KLaHfSnO6 (P4/mmm)

KLaHfSnO6 was derived from KLaZr2O6 (Cm; itself made from BaTiO3 by substitution) by replacing Zr by Sn, then making a 2 + 2 superlattice of Sn and Hf (001) planes (on the ordered crystal's own axes).

We optimised the atoms and lattice with plane-wave PBEsol in VASP, keeping the symmetry. For comparison we relaxed it with the machine-learned potential MACE-MPA-0+D3(BJ).

Computing times, on virtual CPUs of a shared server
Method | k-points | One run
PBEsol (VASP) | 5×5×1 | 4.9 min on 2 CPUs
MACE-MPA-0+D3(BJ) | n/a | 1.1 s on 1 CPU
One run is the wall time to compute the 20-atom cell from scratch, at fixed geometry with those k-points, plus any analysis of its bands, orbitals and charges, which differs between methods.

A machine-learned potential finds that this structure, once disturbed, distorts and gains at least 8 meV per atom.

{"space_group": "P4/mmm (No. 123)", "abc_angstrom": [4.061, 4.061, 16.36], "angles": [90, 90, 90], "sites": [["O", "4i", 0, 0.5, 0.1411], ["O", "4i", 0, 0.5, 0.358], ["O", "1a", 0, 0, 0], ["O", "1b", 0, 0, 0.5], ["O", "2g", 0, 0, 0.2514], ["K", "1c", 0.5, 0.5, 0], ["K", "1d", 0.5, 0.5, 0.5], ["Hf", "2g", 0, 0, 0.1241], ["Sn", "2g", 0, 0, 0.3771], ["La", "2h", 0.5, 0.5, 0.2507]]}

Property | PBEsol | MACE-MPA-0+D3(BJ)
Band gap (eV) | 2.54 | n/a
Formation energy (eV/atom) | −2.823 | −2.963
Volume per atom (Å³) | 13.49 | 13.68
Bulk modulus (GPa) | n/a | 165
Harmonic-mean electron mass (m_e) | 0.469 | n/a

In PBEsol the gap is indirect; the valence edge is mainly O p; the conduction edge is mainly Sn s and O p.

At 0 K, MACE-MPA-0+D3(BJ) finds it unstable, with imaginary vibration in a supercell of 80 atoms (down to 150i cm⁻¹).